Relaxed structures: FeS

Sheets with different numbers of (001) layers were taken from layered FeS, stacked as in the bulk. Each sheet stands free in vacuum, and its atoms and in-plane lattice relaxed.

A sheet of FeS (P4/nmm), 1 layer, relaxed in PBE+D3(BJ):
4
Lattice="3.5632 0 0 0 3.5632 0 0 0 15.4238" pbc="T T F"
S 0 1.782 6.489
Fe 0 0 7.712
Fe 1.782 1.782 7.712
S 1.782 0 8.935

A sheet of FeS (P4/nmm), 1 layer, relaxed in r2SCAN+rVV10:
4
Lattice="3.546 0 0 0 3.546 0 0 0 15.4238" pbc="T T F"
S 0 1.773 6.501
Fe 0 0 7.712
Fe 1.773 1.773 7.712
S 1.773 0 8.923

A sheet of FeS (P4/nmm), 2 layers, relaxed in PBE+D3(BJ) (doubtful):
8
Lattice="3.5628 0 0 0 3.5628 0 0 0 20.2868" pbc="T T F"
S 0 1.781 6.463
Fe 0 0 7.686
Fe 1.781 1.781 7.686
S 1.781 0 8.902
S 0 1.781 11.385
Fe 0 0 12.601
Fe 1.781 1.781 12.601
S 1.781 0 13.824

A sheet of FeS (P4/nmm), 2 layers, relaxed in r2SCAN+rVV10 (doubtful):
8
Lattice="3.5484 0 0 0 3.5484 0 0 0 20.2868" pbc="T T F"
S 0 1.774 6.415
Fe 0 0 7.625
Fe 1.774 1.774 7.625
S 1.774 0 8.832
S 0 1.774 11.454
Fe 0 0 12.662
Fe 1.774 1.774 12.662
S 1.774 0 13.872

A sheet of FeS (P4/nmm), 3 layers, relaxed in PBE+D3(BJ) (doubtful):
12
Lattice="3.5633 0 0 0 3.5633 0 0 0 25.1498" pbc="T T F"
S 0 1.782 6.456
Fe 0 0 7.678
Fe 1.782 1.782 7.678
S 1.782 0 8.894
S 0 1.782 11.36
Fe 0 0 12.575
Fe 1.782 1.782 12.575
S 1.782 0 13.79
S 0 1.782 16.256
Fe 0 0 17.471
Fe 1.782 1.782 17.471
S 1.782 0 18.694

A sheet of FeS (P4/nmm), 3 layers, relaxed in r2SCAN+rVV10 (doubtful):
12
Lattice="3.5495 0 0 0 3.5495 0 0 0 25.1498" pbc="T T F"
S 0 1.775 6.341
Fe 0 0 7.551
Fe 1.775 1.775 7.551
S 1.775 0 8.758
S 0 1.775 11.368
Fe 0 0 12.575
Fe 1.775 1.775 12.575
S 1.775 0 13.782
S 0 1.775 16.392
Fe 0 0 17.598
Fe 1.775 1.775 17.598
S 1.775 0 18.808

A sheet of FeS (P4/nmm), 5 layers, relaxed in PBE+D3(BJ) (doubtful):
20
Lattice="3.5639 0 0 0 3.5639 0 0 0 34.8758" pbc="T T F"
S 0 1.782 6.443
Fe 0 0 7.666
Fe 1.782 1.782 7.666
S 1.782 0 8.881
S 0 1.782 11.349
Fe 0 0 12.564
Fe 1.782 1.782 12.564
S 1.782 0 13.778
S 0 1.782 16.224
Fe 0 0 17.438
Fe 1.782 1.782 17.438
S 1.782 0 18.652
S 0 1.782 21.098
Fe 0 0 22.312
Fe 1.782 1.782 22.312
S 1.782 0 23.527
S 0 1.782 25.995
Fe 0 0 27.21
Fe 1.782 1.782 27.21
S 1.782 0 28.432

A sheet of FeS (P4/nmm), 5 layers, relaxed in r2SCAN+rVV10 (doubtful):
20
Lattice="3.5504 0 0 0 3.5504 0 0 0 34.8758" pbc="T T F"
S 0 1.775 6.201
Fe 0 0 7.411
Fe 1.775 1.775 7.411
S 1.775 0 8.617
S 0 1.775 11.225
Fe 0 0 12.431
Fe 1.775 1.775 12.431
S 1.775 0 13.637
S 0 1.775 16.232
Fe 0 0 17.438
Fe 1.775 1.775 17.438
S 1.775 0 18.644
S 0 1.775 21.239
Fe 0 0 22.445
Fe 1.775 1.775 22.445
S 1.775 0 23.651
S 0 1.775 26.259
Fe 0 0 27.465
Fe 1.775 1.775 27.465
S 1.775 0 28.674
